Relaxed structures: NaS

The amount of Br in NaS was varied, by putting it in place of one S atom (site 2 of 2) in cells of 36, 24 and 12 atoms. In each cell the atoms and the lattice relaxed.

Br substituting for S (site 2 of 2) in NaS (P-62m), 5.56% Br, spin-polarized, relaxed in PBE (GPAW):
{"group": "R3", "cell": {"a": 13.16, "c": 16.8}, "sites": [["Br", "3a", 0, 0, 0.5833], ["Na", "9b", 0.0931, 0.8852, 0.1679], ["Na", "9b", 0.0953, 0.8777, 0.4917], ["Na", "9b", 0.1013, 0.8717, 0.8343], ["Na", "9b", 0.205, 0.4371, 0.999], ["Na", "9b", 0.2079, 0.0931, 0.9988], ["Na", "9b", 0.2111, 0.4491, 0.3416], ["S", "3a", 0, 0, 0.0834], ["S", "3a", 0, 0, 0.2651], ["S", "3a", 0, 0, 0.395], ["S", "3a", 0, 0, 0.7716], ["S", "3a", 0, 0, 0.9016], ["S", "9b", 0.0006, 0.3347, 0.7708], ["S", "9b", 0.001, 0.3301, 0.5652], ["S", "9b", 0.0014, 0.6675, 0.7292], ["S", "9b", 0.0042, 0.6677, 0.2682]]}

Br substituting for S (site 2 of 2) in NaS (P-62m), 8.33% Br, relaxed in PBE (GPAW):
24
Lattice="7.6805 0 0 -3.8402 6.6515 0 0 0 10.8404" pbc="T T T"
S 3.84 2.217 1.096
Br 0 4.434 1.355
S 0 0 1.613
Na 5.005 0.105 2.844
Na 1.428 2.265 2.844
Na 5.087 4.282 2.844
S 0 0 3.771
S 0 4.434 4.25
S 3.84 2.217 4.382
Na -1.138 2.159 5.468
Na 2.54 4.587 5.468
Na -1.402 6.557 5.468
S 3.84 2.217 6.529
S 0 4.434 6.775
S 0 0 7.021
Na 4.978 0.059 8.083
Na 1.402 2.311 8.083
Na 5.141 4.282 8.083
S 0 0 9.169
S 0 4.434 9.3
S 3.84 2.217 9.778
Na -1.165 2.113 10.707
Na 2.593 4.586 10.707
Na -1.428 6.604 10.707

Br substituting for S (site 2 of 2) in NaS (P-62m), 16.7% Br, spin-polarized, relaxed in PBE (GPAW):
{"group": "P-3", "cell": {"a": 7.617, "c": 5.71}, "sites": [["Br", "1b", 0, 0, 0.5], ["Na", "6g", 0.0265, 0.3472, 0.767], ["S", "1a", 0, 0, 0], ["S", "2d", "1/3", "2/3", 0.069], ["S", "2d", "1/3", "2/3", 0.4477]]}
